Sc3WRu4 (P4/mmm)

This crystal was built from Sc3VRu4 (P4/mmm) by replacing V by W.

Method
The geometry is from r2SCAN (our DFT code, 500 eV cutoff) under symmetry constraints. Values from the hybrid HSE06 (our DFT code) and PBEsol (our DFT code) follow a separate relaxation.

Computing times, on virtual CPUs of a shared AMD EPYC server
Method | k-points | One run
r2SCAN (our DFT code) | 12×12×3 | 48 s on 1 CPU
PBEsol (our DFT code) | 12×12×3 | 30 s on 1 CPU
LAK (VASP) | 12×12×3 | not given
HSE12 (our DFT code) | 10×10×3 | 52 s on 6 CPUs
HSE06 (our DFT code) | 10×10×3 | 52 s on 6 CPUs
One run is the wall time to compute the 8-atom cell from scratch, at fixed geometry with those k-points, plus any analysis of its bands, orbitals and charges, which differs between methods.

The resistivity is only the part that phonons cause in a perfect, ordered crystal, by the Boltzmann equation with harmonic phonons and no thermal expansion. In tests, half of 74 compounds measured 1.1 to 2 times r2SCAN's value, or 1.2 to 2.1 times PBEsol's, in part from their defects. A quarter measured more, carbides often several times as much, and a few about a third less than was computed. Spin-orbit coupling is left out, and can matter with W: in tests with Ta, W, Re, Ir and Pt, leaving it out put the resistivity 4 to 36% low. The mean over directions is the inverse of the mean conductivity, and is near a polycrystal's value. HSE06 tends to make a metal's bands too wide and its moments too large, so a GGA is often nearer to measurement.

Structure
data_Sc3WRu4
_symmetry_space_group_name_H-M 'P4/mmm'
_symmetry_Int_Tables_number 123
_cell_length_a 3.148
_cell_length_b 3.148
_cell_length_c 12.837
_cell_angle_alpha 90
_cell_angle_beta 90
_cell_angle_gamma 90
loop_
_atom_site_label
_atom_site_fract_x
_atom_site_fract_y
_atom_site_fract_z
Sc1 0 0 0
Sc2 0 0 0.2456
W1 0 0 0.5
Ru1 0.5 0.5 0.1276
Ru2 0.5 0.5 0.3852

Stability
At 0 K, r2SCAN finds no imaginary vibration in a supercell of 256 atoms.

Properties
Method | Formation energy (eV/atom) | Volume per atom (Å³) | Resistivity from phonons at 300 K (mean over directions), in μΩ cm | Bulk modulus (GPa)
r2SCAN | −0.484 | 15.90 | 9.31 | n/a
HSE06 | −0.599 | 15.85 | n/a | 177
PBEsol | −0.414 | 15.54 | 9.87 | 183

It has no band gap in r2SCAN. It has none in HSE12 or HSE06 either.